Relaxed structures: Sr2Au4ZnGe3

One point defect at a time was put into Sr2Au4ZnGe3: Ge vacancy (4-fold site); Au vacancy (site 3 of 3); Ge interstitial. The perfect cell has 30 atoms. Its lattice was held, and the atoms relaxed.

A neutral Ge vacancy (4-fold site) in Sr2Au4ZnGe3 (P-4m2), 30-atom cell, relaxed in r2SCAN:
{"group": "C222", "cell": {"a": 6.346, "b": 19.038, "c": 10.58}, "sites": [["Au", "2a", 0, 0, 0], ["Au", "2b", 0, 0.5, 0], ["Au", "4g", 0, 0.1613, 0], ["Au", "4g", 0, 0.3388, 0], ["Au", "4k", 0.25, 0.25, 0.6394], ["Au", "8l", 0.2419, 0.4111, 0.3767], ["Ge", "4h", 0, 0.3251, 0.5], ["Ge", "4k", 0.25, 0.25, 0.8789], ["Ge", "8l", 0.2491, 0.0794, 0.137], ["Sr", "4k", 0.25, 0.25, 0.2385], ["Sr", "8l", 0.2451, 0.0823, 0.7449], ["Zn", "2c", 0, 0.5, 0.5], ["Zn", "4h", 0, 0.169, 0.5]]}

A neutral Ge vacancy (4-fold site) in Sr2Au4ZnGe3 (P-4m2), 30-atom cell, relaxed in PBEsol:
{"group": "C222", "cell": {"a": 6.294, "b": 18.883, "c": 10.516}, "sites": [["Au", "2a", 0, 0, 0], ["Au", "2b", 0, 0.5, 0], ["Au", "4g", 0, 0.1608, 0], ["Au", "4g", 0, 0.3394, 0], ["Au", "4k", 0.25, 0.25, 0.6408], ["Au", "8l", 0.2445, 0.4119, 0.3775], ["Ge", "4h", 0, 0.3256, 0.5], ["Ge", "4k", 0.25, 0.25, 0.8801], ["Ge", "8l", 0.2491, 0.0794, 0.1378], ["Sr", "4k", 0.25, 0.25, 0.239], ["Sr", "8l", 0.245, 0.0822, 0.7438], ["Zn", "2c", 0, 0.5, 0.5], ["Zn", "4h", 0, 0.1699, 0.5]]}

A neutral Au vacancy (site 3 of 3) in Sr2Au4ZnGe3 (P-4m2), 30-atom cell, relaxed in r2SCAN:
29
Lattice="-4.4874 4.4874 0 -4.4874 -8.9747 0 0 0 10.5803" pbc="T T T"
Ge -6.731 -4.487 1.357
Ge -6.711 0.011 1.416
Ge -2.263 -0.011 1.416
Sr -4.487 -6.731 2.496
Sr -4.496 -2.255 2.692
Sr -4.479 2.255 2.692
Au -6.731 -4.487 3.949
Au -2.276 -4.522 3.999
Au -2.212 0.035 3.999
Zn -2.244 -2.244 5.343
Ge -4.487 0 5.277
Ge -4.463 -8.745 5.36
Zn -6.283 -6.704 5.439
Ge -4.511 -4.717 5.36
Zn -7.179 -2.271 5.439
Au -4.659 -2.324 6.449
Au -4.316 2.324 6.449
Sr -2.252 -4.478 7.928
Sr -2.235 -0.009 7.928
Sr -6.731 -4.487 8.001
Ge -4.489 -2.217 9.082
Ge -4.486 2.217 9.082
Ge -4.487 -6.731 9.254
Au -4.463 -4.431 10.559
Au -6.676 -2.22 10.573
Au -2.244 -2.244 10.579
Au -4.487 0 10.557
Au -2.299 2.22 10.573
Au -4.511 4.431 10.559

A neutral Au vacancy (site 3 of 3) in Sr2Au4ZnGe3 (P-4m2), 30-atom cell, relaxed in PBEsol:
29
Lattice="-4.4508 4.4508 0 -4.4508 -8.9017 0 0 0 10.5163" pbc="T T T"
Ge -6.676 -4.451 1.354
Ge -6.661 0.012 1.407
Ge -2.241 -0.012 1.407
Sr -4.451 -6.676 2.498
Sr -4.462 -2.239 2.675
Sr -4.439 2.239 2.675
Au -6.676 -4.451 3.932
Au -2.258 -4.486 3.967
Au -2.193 0.035 3.967
Ge -4.431 -8.674 5.342
Ge -4.471 -4.679 5.342
Zn -2.225 -2.225 5.307
Ge -4.451 0 5.25
Zn -6.25 -6.653 5.418
Zn -7.102 -2.248 5.418
Au -4.614 -2.306 6.431
Au -4.288 2.306 6.431
Sr -6.676 -4.451 7.946
Sr -2.225 -4.435 7.878
Sr -2.225 -0.016 7.878
Ge -4.455 -2.206 9.039
Ge -4.446 2.206 9.039
Ge -4.451 -6.676 9.114
Au -4.429 -4.421 10.488
Au -6.647 -2.203 10.5
Au -2.225 -2.225 10.508
Au -4.451 0 10.499
Au -0.022 -0.03 10.488
Au -2.255 2.203 10.5

A neutral Ge interstitial in Sr2Au4ZnGe3 (P-4m2), 30-atom cell, relaxed in r2SCAN:
31
Lattice="-4.4874 4.4874 0 -4.4874 -8.9747 0 0 0 10.5803" pbc="T T T"
Au -4.555 -8.73 0.114
Au -6.627 -6.682 0.115
Au -2.172 -2.258 0.052
Au -4.531 0.143 0.1
Ge -6.783 -4.464 1.412
Ge -6.729 -0.044 1.429
Ge -2.281 0.011 1.435
Sr -4.49 -2.415 2.225
Sr -4.494 2.305 2.63
Sr -4.472 -6.671 2.702
Au -6.69 -4.471 3.947
Au -2.274 -4.505 3.95
Au -2.166 -0.033 3.958
Ge -4.471 -1.063 4.741
Zn -6.621 -6.692 5.241
Ge -4.437 -8.795 5.273
Ge -4.464 -4.319 5.297
Zn -6.632 -2.287 5.355
Zn -2.265 -2.293 5.363
Au -4.314 1.102 5.681
Au -4.422 -6.548 6.557
Au -4.465 -2.235 6.986
Ge -4.873 2.965 7.066
Sr -6.694 -4.401 8.006
Sr -2.207 -4.406 8.006
Sr -2.48 0.257 8.138
Ge -4.503 -6.688 9.048
Ge -4.499 -2.203 9.431
Ge -4.421 2.505 9.423
Au -4.469 -4.596 10.539
Au -6.85 -2.236 10.544

A neutral Ge interstitial in Sr2Au4ZnGe3 (P-4m2), 30-atom cell, relaxed in PBEsol:
31
Lattice="-4.4508 4.4508 0 -4.4508 -8.9017 0 0 0 10.5163" pbc="T T T"
Au -2.134 -2.213 0.049
Au -4.517 -8.67 0.125
Au -6.552 -6.658 0.111
Au -4.456 0.14 0.082
Ge -6.74 -4.449 1.384
Ge -6.653 -0.043 1.416
Ge -2.258 0.009 1.473
Sr -4.475 -2.442 2.096
Sr -4.46 -6.588 2.728
Sr -4.472 2.264 2.655
Au -6.643 -4.434 3.907
Au -2.256 -4.429 3.937
Au -2.174 0.051 3.984
Ge -4.411 -1.175 4.538
Ge -4.402 -8.703 5.222
Ge -4.445 -4.201 5.259
Zn -6.628 -2.246 5.349
Zn -2.358 2.314 5.347
Zn -2.162 -2.208 5.4
Au -4.464 0.832 5.782
Au -4.479 -6.468 6.467
Au -4.408 -2.093 6.901
Ge -4.533 2.908 6.997
Sr -6.571 -4.302 7.974
Sr -2.233 -4.35 7.99
Sr -2.343 0.195 8.051
Ge -4.478 -6.657 8.954
Ge -4.453 -2.168 9.347
Ge -4.339 2.46 9.38
Au -4.436 -4.579 10.443
Au -6.817 -2.212 10.479
